Cubic Li9NTe3 from first principles

This crystal was derived from Li9NS3 (Pm-3m) by replacing S by Te.

How was it computed?
PBEsol: plane-wave DFT (Quantum ESPRESSO), gave the structure
HSE06: hybrid DFT (VASP), relaxed for itself

Computing times, on virtual CPUs of a shared AMD EPYC server
Method | k-points | One run
PBEsol (Quantum ESPRESSO) | 5×5×5 | 4.6 min on 1 CPU
r2SCAN (VASP) | 5×5×5 | not given
TASK (VASP) | 5×5×5 | not given
DSH (VASP) | 3×3×3 | not given
HSE06 (VASP) | 3×3×3 | not given
One run is the wall time to compute the 13-atom cell from scratch, at fixed geometry with those k-points, plus any analysis of its bands, orbitals and charges, which differs between methods. One run of DSH (VASP) leaves out the run for its permittivity. Semilocal runs correct the energies, forces and stresses of HSE06 (VASP) for a coarse k-mesh, and a single run's time leaves them out.

Spin-orbit coupling is left out of the properties listed below, though the crystal holds Te. For the thermal conductivity, force constants were fitted to randomly displaced supercells, with k-meshes of their own, for the phonons' Boltzmann equation with three-phonon, four-phonon and isotope scattering. The crystal is perfect, ordered and at its 0 K volume, and conduction and scattering by electrons are left out. With PBEsol, half of about 90 measured crystals came within a fifth and nine in ten within a factor of 1.7, not counting the softest and most anharmonic, for which no value is given. Heat that tunnels between modes is added, by Wigner's formula. Where vibrations are sensitive to thermal motion, as here, PBEsol has typically come out a sixth too low. The HSE06 k-mesh is coarse, which can put its gap about 0.05 eV off.

What does the calculation predict?
Band gap (eV): PBEsol gives 1.83, HSE06 gives 2.69
Formation energy (eV/atom): PBEsol gives −0.842, HSE06 gives −0.918
Volume per atom (Å³): PBEsol gives 16.86, HSE06 gives 17.06
Mean lattice thermal conductivity at 300 K (W/(m K)): PBEsol gives 2.35

In PBEsol the gap is direct; the valence edge is mainly Te p and N p.

What is known of its stability?
At 0 K, PBEsol finds no imaginary vibration at the zone centre.

Where are the atoms?
The crystal is cubic (Pm-3m). Its primitive cell in extended XYZ format, in Å:
13
Lattice="6.0295 0 0 0 6.0295 0 0 0 6.0295" pbc="T T T"
Li 0 0 0
Li 1.786 1.786 1.786
Li 4.243 4.243 4.243
Li 4.243 1.786 1.786
Li 1.786 4.243 4.243
Li 4.243 4.243 1.786
Li 1.786 1.786 4.243
Li 1.786 4.243 1.786
Li 4.243 1.786 4.243
N 3.015 3.015 3.015
Te 3.015 0 0
Te 0 3.015 0
Te 0 0 3.015